Relaxed structures: BaCu2P2

Biaxial strain was applied to BaCu2P2 in the (100) plane. Positive strain is tensile. Indices refer to the conventional cell of the ordered crystal (I4/mmm). The atoms and the rest of the lattice relaxed, so that the only stress is the imposed one.

BaCu2P2 (I4/mmm), relaxed in r2SCAN (VASP):
{"group": "I4/mmm", "cell": {"a": 4.0, "c": 12.025}, "sites": [["Ba", "2a", 0, 0, 0], ["Cu", "4d", 0, 0.5, 0.25], ["P", "4e", 0, 0, 0.3512]]}

BaCu2P2 (I4/mmm), relaxed in PBEsol (GPAW):
{"group": "I4/mmm", "cell": {"a": 3.995, "c": 11.667}, "sites": [["Ba", "2a", 0, 0, 0], ["Cu", "4d", 0, 0.5, 0.25], ["P", "4e", 0, 0, 0.3545]]}

BaCu2P2 (I4/mmm), +1.2% biaxial strain in the (100) plane, relaxed in r2SCAN (VASP):
{"group": "Immm", "cell": {"a": 3.975, "b": 4.048, "c": 12.167}, "sites": [["Ba", "2a", 0, 0, 0], ["Cu", "4j", 0, 0.5, 0.251], ["P", "4i", 0, 0, 0.3504]]}

BaCu2P2 (I4/mmm), +1.2% biaxial strain in the (100) plane, relaxed in PBEsol (GPAW):
{"group": "Immm", "cell": {"a": 3.97, "b": 4.043, "c": 11.808}, "sites": [["Ba", "2a", 0, 0, 0], ["Cu", "4j", 0, 0.5, 0.2509], ["P", "4i", 0, 0, 0.3535]]}

BaCu2P2 (I4/mmm), +2.4% biaxial strain in the (100) plane, relaxed in r2SCAN (VASP):
{"group": "Immm", "cell": {"a": 3.953, "b": 4.096, "c": 12.311}, "sites": [["Ba", "2a", 0, 0, 0], ["Cu", "4j", 0, 0.5, 0.2515], ["P", "4i", 0, 0, 0.3496]]}

BaCu2P2 (I4/mmm), +2.4% biaxial strain in the (100) plane, relaxed in PBEsol (GPAW):
{"group": "Immm", "cell": {"a": 3.945, "b": 4.091, "c": 11.948}, "sites": [["Ba", "2a", 0, 0, 0], ["Cu", "4j", 0, 0.5, 0.2517], ["P", "4i", 0, 0, 0.3525]]}

BaCu2P2 (I4/mmm), +3.6% biaxial strain in the (100) plane, relaxed in r2SCAN (VASP):
{"group": "Immm", "cell": {"a": 3.934, "b": 4.144, "c": 12.455}, "sites": [["Ba", "2a", 0, 0, 0], ["Cu", "4j", 0, 0.5, 0.2519], ["P", "4i", 0, 0, 0.3488]]}

BaCu2P2 (I4/mmm), +3.6% biaxial strain in the (100) plane, relaxed in PBEsol (GPAW):
{"group": "Immm", "cell": {"a": 3.923, "b": 4.139, "c": 12.088}, "sites": [["Ba", "2a", 0, 0, 0], ["Cu", "4j", 0, 0.5, 0.2524], ["P", "4i", 0, 0, 0.3516]]}

BaCu2P2 (I4/mmm), +3.6% biaxial strain in the (100) plane, other dimensions held, relaxed in r2SCAN (VASP):
{"group": "Immm", "cell": {"a": 4.0, "b": 4.144, "c": 12.455}, "sites": [["Ba", "2a", 0, 0, 0], ["Cu", "4j", 0, 0.5, 0.251], ["P", "4i", 0, 0, 0.3479]]}

BaCu2P2 (I4/mmm), +3.6% biaxial strain in the (100) plane, other dimensions held, relaxed in PBEsol (GPAW):
{"group": "Immm", "cell": {"a": 3.995, "b": 4.139, "c": 12.088}, "sites": [["Ba", "2a", 0, 0, 0], ["Cu", "4j", 0, 0.5, 0.2514], ["P", "4i", 0, 0, 0.3506]]}
